Orthorhombic MnGa2BiO8 from first principles

This crystal was modelled from MnGa2SbO8 (Cmmm) by replacing Sb by Bi.

Method
Our DFT code relaxed the cell in r2SCAN, with our DFT code's soft PAW datasets, plane waves to 500 eV, Gaussian smearing of 0.1 eV. That geometry also served for optB86b-vdW+U (VASP; U = 4 eV on Mn d). A copy was also relaxed with PBEsol (our DFT code).

Computing times, on virtual CPUs of a shared AMD EPYC server
Method | k-points | One run
r2SCAN (our DFT code) | 8×8×6 | 2 min on 1 CPU
r2SCAN (VASP) | 8×8×6 | not given
PBEsol (our DFT code) | 8×8×6 | 82 s on 1 CPU
optB86b-vdW+U (VASP) | 8×8×6 | not given
r2SCAN+rVV10 (VASP) | 8×8×6 | not given
TM (VASP) | 8×8×6 | not given
HSE06 (our DFT code) | 8×8×6 | 88 s on 12 CPUs
PBEsol+DMFT (w2dynamics) | 8×8×6 | not given
One run is the wall time to compute the 12-atom cell from scratch, at fixed geometry with those k-points, plus any analysis of its bands, orbitals and charges, which differs between methods. DMFT's k-points and times are for primitive cells, which can have fewer atoms, and one run covers its bands and all the iterations of its loop.

r2SCAN tends to overstate a metal's moments. r2SCAN often misses the gap of magnetic compounds like this one. The formation energy's elemental references include antiferromagnetic fcc Mn. Bulk MnGa2BiO8 was computed with parallel spins. At its relaxed geometry under PBEsol, the lower of two antiparallel starts ends within 15 meV per magnetic atom, so the true order is left open. That test may not hold for r2SCAN, which finds much larger moments.

Structure
The crystal is orthorhombic (Cmmm). Its primitive cell in POSCAR format:
MnGa2BiO8
1.0
3.2127 -3.2383 0
3.2127 3.2383 0
0 0 6.1413
O Mn Ga Bi
8 1 2 1
Direct
0.2929 0.2929 0
0.7071 0.7071 0
0.3179 0.3179 0.5
0.6821 0.6821 0.5
0.8024 0.1976 0.2245
0.1976 0.8024 0.7755
0.1976 0.8024 0.2245
0.8024 0.1976 0.7755
0 0 0
0.5 0.5 0.2422
0.5 0.5 0.7578
0 0 0.5

Properties
Method | Formation energy (eV/atom) | Spin moment per atom (μB) | Volume per atom (Å³) | Bulk modulus (GPa)
r2SCAN | −1.526 | 0.17 | 10.65 | n/a
PBEsol | −1.413 | 0.16 | 10.63 | 189
optB86b-vdW+U | n/a | 0.17 | n/a | n/a

It has no band gap in r2SCAN, and the states at the Fermi level are mainly O p. Dynamical mean-field theory (PBEsol+DMFT in w2dynamics; U = 6.8 eV and J = 0.76 eV on Mn d; a static U of 8 eV on O p) describes the paramagnet at 600 K. Such results depend on U and J, and some true Mott insulators stay metals. The paramagnet is a metal whose carriers scatter strongly off the large moments of Mn, so no mass enhancement is given. It has unscreened d moments of up to 2.3 μB.

Stability
At 0 K, PBEsol finds no imaginary vibration at the zone centre, though the machine-learned potential PET-OMat-S finds it unstable, with imaginary vibration at the zone centre (down to 76i cm⁻¹).